Relaxed structures: MgO

In MgO, a fraction x of the Mg atoms was replaced by Cu. Every composition used one cell of 8 atoms with 4 of these sites, and the atoms and the lattice relaxed.

Mg3CuO4 (Pm-3m), relaxed in r2SCAN (VASP):
{"group": "Pm-3m", "cell": {"a": 4.192}, "sites": [["Cu", "1b", 0.5, 0.5, 0.5], ["Mg", "3d", 0, 0, 0.5], ["O", "1a", 0, 0, 0], ["O", "3c", 0, 0.5, 0.5]]}

Mg3CuO4 (Pm-3m), relaxed in r2SCAN-L (VASP):
{"group": "Pm-3m", "cell": {"a": 4.198}, "sites": [["Cu", "1b", 0.5, 0.5, 0.5], ["Mg", "3d", 0, 0, 0.5], ["O", "1a", 0, 0, 0], ["O", "3c", 0, 0.5, 0.5]]}

MgCuO2 (P4/mmm), relaxed in r2SCAN (VASP):
{"group": "P4/mmm", "cell": {"a": 2.971, "c": 4.171}, "sites": [["Cu", "1d", 0.5, 0.5, 0.5], ["Mg", "1a", 0, 0, 0], ["O", "1b", 0, 0, 0.5], ["O", "1c", 0.5, 0.5, 0]]}

MgCuO2 (P4/mmm), relaxed in PBEsol (VASP):
{"group": "P4/mmm", "cell": {"a": 2.969, "c": 4.17}, "sites": [["Cu", "1c", 0.5, 0.5, 0], ["Mg", "1b", 0, 0, 0.5], ["O", "1a", 0, 0, 0], ["O", "1d", 0.5, 0.5, 0.5]]}

MgCuO2 (P4/mmm), relaxed in r2SCAN-L (VASP):
{"group": "P4/mmm", "cell": {"a": 2.979, "c": 4.185}, "sites": [["Cu", "1c", 0.5, 0.5, 0], ["Mg", "1b", 0, 0, 0.5], ["O", "1a", 0, 0, 0], ["O", "1d", 0.5, 0.5, 0.5]]}

MgCu3O4 (Pm-3m), unstable to distortion according to a learned potential, relaxed in PBEsol (VASP):
{"group": "Pm-3m", "cell": {"a": 4.183}, "sites": [["Cu", "3d", 0, 0, 0.5], ["Mg", "1b", 0.5, 0.5, 0.5], ["O", "1a", 0, 0, 0], ["O", "3c", 0, 0.5, 0.5]]}

MgCu3O4 (Pm-3m), unstable to distortion according to a learned potential, relaxed in r2SCAN-L (VASP):
{"group": "Pm-3m", "cell": {"a": 4.209}, "sites": [["Cu", "3d", 0, 0, 0.5], ["Mg", "1b", 0.5, 0.5, 0.5], ["O", "1a", 0, 0, 0], ["O", "3c", 0, 0.5, 0.5]]}

CuO (Fm-3m), relaxed in r2SCAN (VASP):
{"group": "Fm-3m", "cell": {"a": 4.192}, "sites": [["Cu", "4a", 0, 0, 0], ["O", "4b", 0, 0, 0.5]]}

CuO (Fm-3m), relaxed in r2SCAN-L (VASP):
{"group": "Fm-3m", "cell": {"a": 4.214}, "sites": [["Cu", "4a", 0, 0, 0], ["O", "4b", 0, 0, 0.5]]}
